Relaxed structures: CoNiGeSi

In CoNiGeSi, every Ge atom was replaced by Sn or Ta. Each began in the structure of CoNiGeSi, and the atoms and the lattice relaxed within its symmetry.

CoNiTaSi (P4mm), relaxed in LDA (VASP):
{"group": "P4mm", "cell": {"a": 2.816, "c": 6.08}, "sites": [["Co", "1a", 0, 0, 0.6429], ["Ni", "1b", 0.5, 0.5, 0.4024], ["Si", "1b", 0.5, 0.5, 0.8256], ["Ta", "1a", 0, 0, 0.1292]]}

CoNiSnSi (P4mm), held on the lattice of CoNiGeSi, relaxed in LDA (VASP):
{"group": "P4mm", "cell": {"a": 3.13, "c": 4.731}, "sites": [["Co", "1a", 0, 0, 0.6602], ["Ni", "1b", 0.5, 0.5, 0.3635], ["Si", "1b", 0.5, 0.5, 0.819], ["Sn", "1a", 0, 0, 0.1573]]}
